Relaxed structures: Hf2AlC

Films of Hf2AlC with (10-10) faces were cut to different thicknesses. Each has the bulk's composition, and bare surfaces. Indices refer to the conventional cell of the ordered crystal (P63/mmc). The in-plane lattice was held at the bulk's, and all atoms relaxed.

The (10-10) surface of Hf2AlC (P63/mmc), 5.6 Å film, relaxed in r2SCAN:
16
Lattice="3.2646 0 0 0 14.3379 0 0 0 17.6828" pbc="T T F"
Al 0 3.584 6.13
Hf 0 9.086 7.105
Hf 0 12.421 7.105
C 1.632 7.683 7.476
C 1.632 13.823 7.476
Hf 0 1.034 7.94
Hf 0 6.135 7.94
Al 1.632 3.584 8.316
Al 0 10.753 9.367
Hf 1.632 8.203 9.743
Hf 1.632 13.304 9.743
C 0 0.514 10.207
C 0 6.654 10.207
Hf 1.632 1.917 10.578
Hf 1.632 5.252 10.578
Al 1.632 10.753 11.553

The (10-10) surface of Hf2AlC (P63/mmc), 5.6 Å film, relaxed in PBEsol:
16
Lattice="3.2442 0 0 0 14.2838 0 0 0 17.6828" pbc="T T F"
Al 0 3.571 6.141
Hf 0 9.035 7.111
Hf 0 12.39 7.111
C 1.622 7.634 7.475
C 1.622 13.791 7.475
Hf 0 1.033 7.959
Hf 0 6.108 7.959
Al 1.622 3.571 8.327
Al 0 10.713 9.355
Hf 1.622 8.175 9.724
Hf 1.622 13.25 9.724
C 0 0.492 10.208
C 0 6.65 10.208
Hf 1.622 1.894 10.571
Hf 1.622 5.248 10.571
Al 1.622 10.713 11.542

The (10-10) surface of Hf2AlC (P63/mmc), 8.4 Å film, relaxed in r2SCAN:
24
Lattice="3.2646 0 0 0 14.3379 0 0 0 20.4924" pbc="T T F"
Al 0 3.584 6.744
Hf 0 9.005 6.831
Hf 0 12.501 6.831
C 1.632 7.666 7.385
C 1.632 13.841 7.385
Hf 0 0.959 8.154
Hf 0 6.21 8.154
Al 1.632 3.584 9
Al 0 10.753 9.088
Hf 1.632 8.505 9.545
Hf 1.632 13.002 9.545
C 0 0 10.246
C 0 7.169 10.246
Hf 1.632 1.336 10.947
Hf 1.632 5.833 10.947
Al 0 3.584 11.404
Al 1.632 10.753 11.493
Hf 0 8.128 12.338
Hf 0 13.379 12.338
C 1.632 0.497 13.108
C 1.632 6.672 13.108
Hf 0 1.836 13.661
Hf 0 5.333 13.661
Al 0 10.753 13.749

The (10-10) surface of Hf2AlC (P63/mmc), 8.4 Å film, relaxed in PBEsol:
24
Lattice="3.2442 0 0 0 14.2838 0 0 0 20.4924" pbc="T T F"
Al 0 3.571 6.759
Hf 0 8.964 6.845
Hf 0 12.461 6.845
C 1.622 7.621 7.407
C 1.622 13.805 7.407
Hf 0 0.951 8.173
Hf 0 6.191 8.173
Al 1.622 3.571 9.016
Al 0 10.713 9.076
Hf 1.622 8.473 9.543
Hf 1.622 12.952 9.543
C 0 0 10.246
C 0 7.142 10.246
Hf 1.622 1.332 10.949
Hf 1.622 5.81 10.949
Al 0 3.571 11.416
Al 1.622 10.713 11.476
Hf 0 8.093 12.32
Hf 0 13.333 12.32
C 1.622 0.479 13.086
C 1.622 6.663 13.086
Hf 0 1.822 13.647
Hf 0 5.32 13.647
Al 0 10.713 13.734

The (10-10) surface of Hf2AlC (P63/mmc), 11.2 Å film, relaxed in r2SCAN:
32
Lattice="3.2646 0 0 0 14.3379 0 0 0 23.3021" pbc="T T F"
Hf 0 8.936 6.748
Hf 0 12.571 6.748
Al 0 3.584 6.927
C 1.632 7.607 7.34
C 1.632 13.9 7.34
Hf 0 0.981 8.19
Hf 0 6.188 8.19
Al 0 10.753 8.969
Al 1.632 3.584 9.222
Hf 1.632 8.512 9.45
Hf 1.632 12.995 9.45
C 0 7.182 10.24
C 0 14.325 10.24
Hf 1.632 1.231 11.099
Hf 1.632 5.938 11.099
Al 1.632 10.753 11.404
Al 0 3.584 11.898
Hf 0 8.4 12.203
Hf 0 13.107 12.203
C 1.632 0.013 13.062
C 1.632 7.156 13.062
Hf 0 1.343 13.853
Hf 0 5.826 13.853
Al 0 10.753 14.08
Al 1.632 3.584 14.333
Hf 1.632 8.15 15.112
Hf 1.632 13.357 15.112
C 0 0.438 15.963
C 0 6.731 15.963
Al 1.632 10.753 16.375
Hf 1.632 1.767 16.554
Hf 1.632 5.402 16.554

The (10-10) surface of Hf2AlC (P63/mmc), 11.2 Å film, relaxed in PBEsol:
32
Lattice="3.2442 0 0 0 14.2838 0 0 0 23.3021" pbc="T T F"
Hf 0 8.89 6.772
Hf 0 12.536 6.772
Al 0 3.571 6.961
C 1.622 7.555 7.368
C 1.622 13.87 7.368
Hf 0 0.973 8.218
Hf 0 6.169 8.218
Al 0 10.713 8.966
Al 1.622 3.571 9.254
Hf 1.622 8.476 9.458
Hf 1.622 12.949 9.458
C 0 7.159 10.251
C 0 14.267 10.251
Hf 1.622 1.224 11.107
Hf 1.622 5.918 11.107
Al 1.622 10.713 11.408
Al 0 3.571 11.894
Hf 0 8.366 12.195
Hf 0 13.06 12.195
C 1.622 0.017 13.051
C 1.622 7.125 13.051
Hf 0 1.334 13.844
Hf 0 5.807 13.844
Al 0 10.713 14.048
Al 1.622 3.571 14.336
Hf 1.622 8.115 15.084
Hf 1.622 13.311 15.084
C 0 0.413 15.934
C 0 6.729 15.934
Al 1.622 10.713 16.341
Hf 1.622 1.748 16.53
Hf 1.622 5.394 16.53

The (10-10) surface of Hf2AlC (P63/mmc), 14.0 Å film, relaxed in r2SCAN:
40
Lattice="3.2646 0 0 0 14.3379 0 0 0 26.1117" pbc="T T F"
Hf 0 8.909 6.734
Hf 0 12.598 6.734
Al 0 3.584 6.899
C 1.632 7.58 7.315
C 1.632 13.927 7.315
Hf 0 1.002 8.183
Hf 0 6.167 8.183
Al 0 10.753 8.957
Al 1.632 3.584 9.211
Hf 1.632 8.493 9.419
Hf 1.632 13.013 9.419
C 0 0.007 10.232
C 0 7.161 10.232
Hf 1.632 1.248 11.111
Hf 1.632 5.921 11.111
Al 1.632 10.753 11.353
Al 0 3.584 12.075
Hf 0 8.414 12.147
Hf 0 13.092 12.147
C 1.632 0 13.056
C 1.632 7.169 13.056
Hf 0 1.245 13.964
Hf 0 5.923 13.964
Al 0 10.753 14.037
Al 1.632 3.584 14.759
Hf 1.632 8.417 15.001
Hf 1.632 13.09 15.001
C 0 7.176 15.88
C 0 14.33 15.88
Hf 1.632 1.324 16.692
Hf 1.632 5.845 16.692
Al 1.632 10.753 16.901
Al 0 3.584 17.154
Hf 0 8.171 17.929
Hf 0 13.336 17.929
C 1.632 0.411 18.796
C 1.632 6.758 18.796
Al 0 10.753 19.213
Hf 0 1.74 19.377
Hf 0 5.429 19.377

The (10-10) surface of Hf2AlC (P63/mmc), 14.0 Å film, relaxed in PBEsol:
40
Lattice="3.2442 0 0 0 14.2838 0 0 0 26.1117" pbc="T T F"
Hf 0 8.862 6.766
Hf 0 12.564 6.766
Al 0 3.571 6.941
C 1.622 7.528 7.354
C 1.622 13.898 7.354
Hf 0 0.996 8.221
Hf 0 6.146 8.221
Al 0 10.713 8.96
Al 1.622 3.571 9.258
Hf 1.622 8.46 9.436
Hf 1.622 12.966 9.436
C 0 0.002 10.251
C 0 7.14 10.251
Hf 1.622 1.236 11.129
Hf 1.622 5.906 11.129
Al 1.622 10.713 11.365
Al 0 3.571 12.077
Hf 0 8.381 12.153
Hf 0 13.045 12.153
C 1.622 0 13.056
C 1.622 7.142 13.056
Hf 0 1.239 13.959
Hf 0 5.903 13.959
Al 0 10.713 14.035
Al 1.622 3.571 14.746
Hf 1.622 8.378 14.983
Hf 1.622 13.048 14.983
C 0 7.144 15.861
C 0 14.282 15.861
Hf 1.622 1.318 16.676
Hf 1.622 5.824 16.676
Al 1.622 10.713 16.854
Al 0 3.571 17.152
Hf 0 8.138 17.891
Hf 0 13.288 17.891
C 1.622 0.386 18.758
C 1.622 6.756 18.758
Al 0 10.713 19.17
Hf 0 1.72 19.346
Hf 0 5.422 19.346
